Relaxed structures: SnGe

One point defect at a time was put into SnGe: Sn vacancy (site 3 of 3); Sn-on-Ge antisite (site 1 of 3); Ge vacancy (site 2 of 3). The perfect cell has 24 atoms. Its lattice was held, and the atoms relaxed.

SnGe (P3m1), relaxed in r2SCAN (VASP):
{"group": "P3m1", "cell": {"a": 4.333, "c": 10.715}, "sites": [["Ge", "1a", 0, 0, 0.7455], ["Ge", "1b", "1/3", "2/3", 0.6782], ["Ge", "1c", "2/3", "1/3", 0.0773], ["Sn", "1a", 0, 0, 0.9943], ["Sn", "1b", "1/3", "2/3", 0.4307], ["Sn", "1c", "2/3", "1/3", 0.3239]]}

A neutral Sn vacancy (site 3 of 3) in SnGe (P3m1), 24-atom cell, relaxed in r2SCAN (VASP):
{"group": "P3m1", "cell": {"a": 8.665, "c": 10.715}, "sites": [["Ge", "1a", 0, 0, 0.3415], ["Ge", "1b", "1/3", "2/3", 0.2477], ["Ge", "1c", "2/3", "1/3", 0.9275], ["Ge", "3d", 0.0002, 0.5001, 0.3247], ["Ge", "3d", 0.1643, 0.3286, 0.9133], ["Ge", "3d", 0.3294, 0.1647, 0.2616], ["Sn", "1b", "1/3", "2/3", 0.9924], ["Sn", "1c", "2/3", "1/3", 0.6782], ["Sn", "3d", 0.016, 0.508, 0.576], ["Sn", "3d", 0.1298, 0.2596, 0.664], ["Sn", "3d", 0.3278, 0.1639, 0.0086]]}

A neutral Sn vacancy (site 3 of 3) in SnGe (P3m1), 24-atom cell, relaxed in PBEsol (VASP):
{"group": "P3m1", "cell": {"a": 8.619, "c": 10.73}, "sites": [["Ge", "1a", 0, 0, 0.3609], ["Ge", "1b", "1/3", "2/3", 0.2471], ["Ge", "1c", "2/3", "1/3", 0.929], ["Ge", "3d", 0.1642, 0.3283, 0.91], ["Ge", "3d", 0.3232, 0.1616, 0.2638], ["Ge", "3d", 0.5005, 0.0011, 0.3223], ["Sn", "1b", "1/3", "2/3", 0.9918], ["Sn", "1c", "2/3", "1/3", 0.6807], ["Sn", "3d", 0.0199, 0.51, 0.5729], ["Sn", "3d", 0.1255, 0.2509, 0.661], ["Sn", "3d", 0.3253, 0.1626, 0.0108]]}

A neutral Sn-on-Ge antisite (site 1 of 3) in SnGe (P3m1), 24-atom cell, relaxed in r2SCAN (VASP):
{"group": "P3m1", "cell": {"a": 8.665, "c": 10.715}, "sites": [["Ge", "1b", "1/3", "2/3", 0.3265], ["Ge", "1c", "2/3", "1/3", 0.2516], ["Ge", "3d", 0.0001, 0.5001, 0.9237], ["Ge", "3d", 0.1679, 0.3358, 0.2574], ["Ge", "3d", 0.3362, 0.1681, 0.3203], ["Sn", "1a", 0, 0, 0.6591], ["Sn", "1a", 0, 0, 0.9181], ["Sn", "1b", "1/3", "2/3", 0.5723], ["Sn", "1c", "2/3", "1/3", 0.005], ["Sn", "3d", 0.0005, 0.5002, 0.6777], ["Sn", "3d", 0.1721, 0.3442, 0.01], ["Sn", "3d", 0.3393, 0.1697, 0.5667]]}

A neutral Sn-on-Ge antisite (site 1 of 3) in SnGe (P3m1), 24-atom cell, relaxed in PBEsol (VASP):
{"group": "P3m1", "cell": {"a": 8.619, "c": 10.73}, "sites": [["Ge", "1b", "1/3", "2/3", 0.3258], ["Ge", "1c", "2/3", "1/3", 0.2516], ["Ge", "3d", 0, 0.5, 0.9237], ["Ge", "3d", 0.168, 0.336, 0.2578], ["Ge", "3d", 0.3365, 0.1682, 0.3193], ["Sn", "1a", 0, 0, 0.6598], ["Sn", "1a", 0, 0, 0.9179], ["Sn", "1b", "1/3", "2/3", 0.5708], ["Sn", "1c", "2/3", "1/3", 0.0058], ["Sn", "3d", 0.0005, 0.5002, 0.6789], ["Sn", "3d", 0.1721, 0.3443, 0.0113], ["Sn", "3d", 0.3401, 0.17, 0.565]]}

A neutral Ge vacancy (site 2 of 3) in SnGe (P3m1), 24-atom cell, relaxed in r2SCAN (VASP):
{"group": "P3m1", "cell": {"a": 8.665, "c": 10.715}, "sites": [["Ge", "1b", "1/3", "2/3", 0.257], ["Ge", "1c", "2/3", "1/3", 0.9361], ["Ge", "3d", 0.164, 0.328, 0.9235], ["Ge", "3d", 0.3414, 0.1707, 0.2718], ["Ge", "3d", 0.5004, 0.0007, 0.3362], ["Sn", "1a", 0, 0, 0.3651], ["Sn", "1b", "1/3", "2/3", 0.0014], ["Sn", "1c", "2/3", "1/3", 0.6868], ["Sn", "3d", 0.0165, 0.5082, 0.5872], ["Sn", "3d", 0.1293, 0.2585, 0.6731], ["Sn", "3d", 0.3288, 0.1644, 0.019]]}

A neutral Ge vacancy (site 2 of 3) in SnGe (P3m1), 24-atom cell, relaxed in PBEsol (VASP):
{"group": "P3m1", "cell": {"a": 8.619, "c": 10.73}, "sites": [["Ge", "1b", "1/3", "2/3", 0.2567], ["Ge", "1c", "2/3", "1/3", 0.9363], ["Ge", "3d", 0.164, 0.3281, 0.9212], ["Ge", "3d", 0.3355, 0.1678, 0.273], ["Ge", "3d", 0.5005, 0.001, 0.3342], ["Sn", "1a", 0, 0, 0.3813], ["Sn", "1b", "1/3", "2/3", 0.0014], ["Sn", "1c", "2/3", "1/3", 0.688], ["Sn", "3d", 0.0209, 0.5104, 0.5846], ["Sn", "3d", 0.1256, 0.2511, 0.6713], ["Sn", "3d", 0.3268, 0.1634, 0.0206]]}
